Relaxed structures: Cd5HgS4Se2

One point defect at a time was put into Cd5HgS4Se2: S vacancy (site 4 of 4); Cd vacancy (site 4 of 5); Se interstitial. The perfect cell has 36 atoms. Its lattice was held, and the atoms relaxed.

Cd5HgS4Se2 (P3m1), relaxed in r2SCAN+D4:
{"group": "P3m1", "cell": {"a": 4.211, "c": 20.57}, "sites": [["Cd", "1a", 0, 0, 0.1639], ["Cd", "1a", 0, 0, 0.8408], ["Cd", "1b", "1/3", "2/3", 0.0024], ["Cd", "1b", "1/3", "2/3", 0.3253], ["Cd", "1b", "1/3", "2/3", 0.6651], ["Hg", "1a", 0, 0, 0.5017], ["S", "1a", 0, 0, 0.0403], ["S", "1b", "1/3", "2/3", 0.2019], ["S", "1b", "1/3", "2/3", 0.5417], ["S", "1b", "1/3", "2/3", 0.8788], ["Se", "1a", 0, 0, 0.3721], ["Se", "1a", 0, 0, 0.712]]}

A neutral S vacancy (site 4 of 4) in Cd5HgS4Se2 (P3m1), 36-atom cell, relaxed in r2SCAN:
{"group": "P31m", "cell": {"a": 7.322, "c": 20.648}, "sites": [["Cd", "1a", 0, 0, 0.3327], ["Cd", "1a", 0, 0, 0.7143], ["Cd", "1a", 0, 0, 0.9977], ["Cd", "2b", "1/3", "2/3", 0.34], ["Cd", "2b", "1/3", "2/3", 0.6701], ["Cd", "2b", "1/3", "2/3", 0.9888], ["Cd", "3c", 0, 0.3101, 0.8259], ["Cd", "3c", 0, 0.338, 0.1579], ["Hg", "3c", 0, 0.3254, 0.5057], ["S", "1a", 0, 0, 0.1208], ["S", "1a", 0, 0, 0.4574], ["S", "2b", "1/3", "2/3", 0.1144], ["S", "2b", "1/3", "2/3", 0.4645], ["S", "2b", "1/3", "2/3", 0.7957], ["S", "3c", 0, 0.3258, 0.9508], ["Se", "3c", 0, 0.3084, 0.6365], ["Se", "3c", 0, 0.3378, 0.288]]}

A neutral S vacancy (site 4 of 4) in Cd5HgS4Se2 (P3m1), 36-atom cell, relaxed in PBEsol:
{"group": "P31m", "cell": {"a": 7.253, "c": 20.481}, "sites": [["Cd", "1a", 0, 0, 0.3329], ["Cd", "1a", 0, 0, 0.7152], ["Cd", "1a", 0, 0, 0.9976], ["Cd", "2b", "1/3", "2/3", 0.3404], ["Cd", "2b", "1/3", "2/3", 0.6705], ["Cd", "2b", "1/3", "2/3", 0.9884], ["Cd", "3c", 0, 0.3083, 0.8254], ["Cd", "3c", 0, 0.3382, 0.1577], ["Hg", "3c", 0, 0.3254, 0.5057], ["S", "1a", 0, 0, 0.1208], ["S", "1a", 0, 0, 0.4575], ["S", "2b", "1/3", "2/3", 0.1141], ["S", "2b", "1/3", "2/3", 0.465], ["S", "2b", "1/3", "2/3", 0.7957], ["S", "3c", 0, 0.3256, 0.9504], ["Se", "3c", 0, 0.307, 0.6366], ["Se", "3c", 0, 0.3381, 0.288]]}

A neutral S vacancy (site 4 of 4) in Cd5HgS4Se2 (P3m1), 36-atom cell, relaxed in r2SCAN+D4:
{"group": "P31m", "cell": {"a": 7.293, "c": 20.57}, "sites": [["Cd", "1a", 0, 0, 0.3323], ["Cd", "1a", 0, 0, 0.7148], ["Cd", "1a", 0, 0, 0.9981], ["Cd", "2b", "1/3", "2/3", 0.3404], ["Cd", "2b", "1/3", "2/3", 0.6705], ["Cd", "2b", "1/3", "2/3", 0.9881], ["Cd", "3c", 0, 0.3066, 0.8254], ["Cd", "3c", 0, 0.3387, 0.1577], ["Hg", "3c", 0, 0.3248, 0.5059], ["S", "1a", 0, 0, 0.1212], ["S", "1a", 0, 0, 0.4571], ["S", "2b", "1/3", "2/3", 0.1139], ["S", "2b", "1/3", "2/3", 0.465], ["S", "2b", "1/3", "2/3", 0.7962], ["S", "3c", 0, 0.3251, 0.9505], ["Se", "3c", 0, 0.3076, 0.6368], ["Se", "3c", 0, 0.3384, 0.2879]]}

A neutral Cd vacancy (site 4 of 5) in Cd5HgS4Se2 (P3m1), 36-atom cell, spin-polarized, relaxed in r2SCAN:
{"group": "P31m", "cell": {"a": 7.322, "c": 20.648}, "sites": [["Cd", "1a", 0, 0, 0.1571], ["Cd", "2b", "1/3", "2/3", 0.1556], ["Cd", "2b", "1/3", "2/3", 0.8345], ["Cd", "3c", 0, 0.6658, 0.3346], ["Cd", "3c", 0, 0.6684, 0.6807], ["Cd", "3c", 0, 0.6708, 0.9933], ["Hg", "1a", 0, 0, 0.5001], ["Hg", "2b", "1/3", "2/3", 0.5012], ["S", "1a", 0, 0, 0.9577], ["S", "2b", "1/3", "2/3", 0.9596], ["S", "3c", 0, 0.666, 0.4581], ["S", "3c", 0, 0.6662, 0.8007], ["S", "3c", 0, 0.6676, 0.1195], ["Se", "1a", 0, 0, 0.2875], ["Se", "1a", 0, 0, 0.6286], ["Se", "2b", "1/3", "2/3", 0.2864], ["Se", "2b", "1/3", "2/3", 0.6296]]}

A neutral Cd vacancy (site 4 of 5) in Cd5HgS4Se2 (P3m1), 36-atom cell, spin-polarized, relaxed in PBEsol:
{"group": "P31m", "cell": {"a": 7.253, "c": 20.481}, "sites": [["Cd", "1a", 0, 0, 0.1566], ["Cd", "2b", "1/3", "2/3", 0.1553], ["Cd", "2b", "1/3", "2/3", 0.8346], ["Cd", "3c", 0, 0.666, 0.3349], ["Cd", "3c", 0, 0.667, 0.6815], ["Cd", "3c", 0, 0.6748, 0.9929], ["Hg", "1a", 0, 0, 0.501], ["Hg", "2b", "1/3", "2/3", 0.501], ["S", "1a", 0, 0, 0.9539], ["S", "2b", "1/3", "2/3", 0.9597], ["S", "3c", 0, 0.6665, 0.4584], ["S", "3c", 0, 0.6675, 0.1192], ["S", "3c", 0, 0.6682, 0.8013], ["Se", "1a", 0, 0, 0.2872], ["Se", "1a", 0, 0, 0.6294], ["Se", "2b", "1/3", "2/3", 0.2864], ["Se", "2b", "1/3", "2/3", 0.6295]]}

A neutral Cd vacancy (site 4 of 5) in Cd5HgS4Se2 (P3m1), 36-atom cell, spin-polarized, relaxed in r2SCAN+D4:
{"group": "P31m", "cell": {"a": 7.293, "c": 20.57}, "sites": [["Cd", "1a", 0, 0, 0.1576], ["Cd", "2b", "1/3", "2/3", 0.1548], ["Cd", "2b", "1/3", "2/3", 0.8346], ["Cd", "3c", 0, 0.6649, 0.3346], ["Cd", "3c", 0, 0.6698, 0.6816], ["Cd", "3c", 0, 0.6728, 0.9927], ["Hg", "1a", 0, 0, 0.4994], ["Hg", "2b", "1/3", "2/3", 0.502], ["S", "1a", 0, 0, 0.9545], ["S", "2b", "1/3", "2/3", 0.9598], ["S", "3c", 0, 0.6653, 0.4583], ["S", "3c", 0, 0.6684, 0.1189], ["S", "3c", 0, 0.6702, 0.8018], ["Se", "1a", 0, 0, 0.2878], ["Se", "1a", 0, 0, 0.6282], ["Se", "2b", "1/3", "2/3", 0.2858], ["Se", "2b", "1/3", "2/3", 0.6305]]}

A neutral Se interstitial in Cd5HgS4Se2 (P3m1), 36-atom cell, relaxed in r2SCAN:
37
Lattice="6.341 -3.661 0 0 7.3219 0 0 0 20.6485" pbc="T T T"
Cd 0.096 4.805 0.038
S 2.233 1.08 2.453
S 4.346 4.8 2.457
S 0.098 4.757 2.574
Cd 2.27 3.519 3.172
Cd 0.101 7.249 3.232
Cd 4.299 -0.124 3.348
Se 2.417 3.377 5.8
Se 0.134 7.174 5.856
Se 4.268 -0.215 6.002
Cd 0.206 4.592 6.412
Cd 2.156 1.062 7.013
Cd 4.407 4.643 6.981
Se 0.976 5.191 8.891
S 5.218 2.021 9.389
S 4.153 -2.331 9.494
S 1.806 1.261 9.535
Hg 3.998 -0.01 10.061
Hg 2.053 3.532 10.575
Hg 6.099 -3.231 10.828
Se 4.291 -0.026 12.891
Se 2.222 3.653 13.151
Se 0.089 0.017 13.314
Cd 0 4.784 13.972
Cd 4.284 -2.323 14.095
Cd 2.327 1.195 14.064
S 0.076 4.828 16.513
S 4.294 -2.47 16.61
S 2.211 1.18 16.589
Cd 2.17 3.625 17.339
Cd 0.082 7.261 17.291
Cd 4.328 -0.025 17.353
S 0.096 7.219 19.833
S 4.345 -0.068 19.87
S 2.196 3.588 19.872
Cd 2.207 1.128 20.574
Cd 4.335 4.805 20.576

A neutral Se interstitial in Cd5HgS4Se2 (P3m1), 36-atom cell, relaxed in PBEsol:
37
Lattice="6.2809 -3.6263 0 0 7.2526 0 0 0 20.4813" pbc="T T T"
Cd 0.1 4.765 0.04
S 4.32 -2.492 2.446
S 2.228 1.072 2.434
S 0.113 4.719 2.553
Cd 2.26 3.489 3.146
Cd 0.117 -0.067 3.215
Cd 4.276 -0.114 3.329
Se 2.439 3.312 5.75
Se 0.173 7.086 5.815
Se 4.262 -0.214 5.958
Cd 0.257 4.521 6.372
Cd 4.4 4.593 6.913
Cd 2.172 1.032 6.988
Se 0.997 5.194 8.82
S 5.123 1.993 9.221
S 4.056 -2.285 9.387
S 1.743 1.189 9.478
Hg 3.935 0.01 10.093
Hg 2.021 3.451 10.427
Hg 5.931 -3.29 10.721
Se 4.238 -0.008 12.813
Se 2.186 3.641 13.002
Se 0.077 0.032 13.192
Cd 2.278 1.227 13.949
Cd 0.008 4.76 13.87
Cd 4.225 -2.311 13.983
S 0.073 4.789 16.383
S 4.247 -2.44 16.474
S 2.182 1.178 16.45
Cd 4.28 -0.017 17.208
Cd 2.146 3.597 17.207
Cd 0.075 7.201 17.155
S 4.31 -0.062 19.705
S 2.184 3.56 19.716
S 0.101 7.157 19.672
Cd 2.193 1.12 20.411
Cd 4.302 4.767 20.419

A neutral Se interstitial in Cd5HgS4Se2 (P3m1), 36-atom cell, relaxed in r2SCAN+D4:
37
Lattice="6.3162 -3.6467 0 0 7.2934 0 0 0 20.5698" pbc="T T T"
Cd 0.094 4.786 0.045
S 2.224 1.071 2.445
S 4.326 4.782 2.448
S 0.093 4.734 2.572
Cd 2.259 3.503 3.157
Cd 0.096 7.22 3.216
Cd 4.277 -0.127 3.351
Se 2.424 3.345 5.776
Se 0.141 7.128 5.829
Se 4.255 -0.236 5.994
Cd 0.217 4.551 6.382
Cd 2.149 1.043 6.992
Cd 4.403 4.596 6.974
Se 0.979 5.196 8.85
S 5.187 2.039 9.314
S 4.124 -2.307 9.468
S 1.778 1.276 9.501
Hg 3.976 0.016 9.995
Hg 2.023 3.54 10.546
Hg 6.061 -3.216 10.798
Se 4.285 -0.024 12.815
Se 2.222 3.642 13.11
Se 0.097 0.015 13.271
Cd 0.001 4.761 13.919
Cd 4.278 -2.301 14.041
Cd 2.335 1.185 14.005
S 4.276 -2.457 16.547
S 2.204 1.175 16.523
S 0.074 4.809 16.45
Cd 0.082 7.234 17.222
Cd 4.311 -0.023 17.292
Cd 2.161 3.611 17.27
S 4.327 -0.068 19.799
S 2.185 3.573 19.796
S 0.095 7.188 19.756
Cd 2.196 1.122 20.495
Cd 4.317 4.784 20.496
